Relaxed structures: Ag5Al6

Films of Ag5Al6 were cut with (001) or (100) faces. Each has the bulk's composition, and bare surfaces. Indices refer to the conventional cell of the ordered crystal (C2/m). On the cubic axes of the simpler crystal in which Al and Ag aren't told apart, (001) is of the type {311} and (100) is of the type {332}. The in-plane lattice was held at the bulk's, and all atoms relaxed.

The (001) surface of Ag5Al6 (C2/m), 13.3 Å film, relaxed in r2SCAN:
11
Lattice="2.8684 0 0 -1.4342 4.6559 0 0 0 25.1894" pbc="T T F"
Al 1.434 1.25 6.404
Al 1.434 3.822 7.567
Ag 0 1.832 8.878
Al 0 4.478 10.128
Ag 1.434 2.421 11.305
Ag 0 0.249 12.595
Ag 0 2.734 13.884
Al 1.434 0.677 15.061
Ag 1.434 3.323 16.312
Al 0 1.333 17.623
Al 0 3.905 18.785

The (001) surface of Ag5Al6 (C2/m), 13.3 Å film, relaxed in PBEsol:
11
Lattice="2.8716 0 0 -1.4358 4.6164 0 0 0 25.1894" pbc="T T F"
Al 1.436 1.219 6.444
Al 1.436 3.755 7.615
Ag 0 1.783 8.923
Al 0 4.42 10.186
Ag 1.436 2.386 11.324
Ag 0 0.247 12.595
Ag 0 2.725 13.865
Al 1.436 0.691 15.003
Ag 1.436 3.328 16.267
Al 0 1.356 17.574
Al 0 3.892 18.745

The (100) surface of Ag5Al6 (C2/m), 9.3 Å film, relaxed in r2SCAN:
22
Lattice="13.527 0 0 0 2.8684 0 0 0 21.9899" pbc="T T F"
Ag 1.694 0 6.604
Ag 4.141 1.434 7.026
Al 6.399 0 7.458
Al 8.868 1.434 7.773
Al 11.229 0 8.289
Ag 0.01 1.434 8.489
Al 2.608 0 9.051
Al 5.05 1.434 9.547
Al 7.488 0 9.94
Ag 9.853 1.434 10.343
Ag 12.375 0 10.899
Ag 1.417 1.434 11.09
Ag 3.939 0 11.647
Al 6.304 1.434 12.05
Al 8.742 0 12.443
Al 11.184 1.434 12.939
Ag 0.256 0 13.501
Al 2.563 1.434 13.7
Al 4.924 0 14.217
Al 7.393 1.434 14.532
Ag 9.651 0 14.964
Ag 12.098 1.434 15.386

The (100) surface of Ag5Al6 (C2/m), 9.3 Å film, relaxed in PBEsol:
22
Lattice="13.4774 0 0 0 2.8716 0 0 0 21.9899" pbc="T T F"
Ag 1.673 0 6.67
Ag 4.086 1.436 7.091
Al 6.337 0 7.454
Al 8.84 1.436 7.747
Al 11.207 0 8.301
Ag 0.013 1.436 8.518
Al 2.552 0 9.098
Al 5.015 1.436 9.577
Al 7.463 0 9.928
Ag 9.822 1.436 10.325
Ag 12.338 0 10.871
Ag 1.404 1.436 11.119
Ag 3.919 0 11.665
Al 6.279 1.436 12.062
Al 8.727 0 12.413
Al 11.189 1.436 12.891
Ag 0.251 0 13.472
Al 2.535 1.436 13.689
Al 4.902 0 14.243
Al 7.405 1.436 14.536
Ag 9.655 0 14.899
Ag 12.069 1.436 15.32
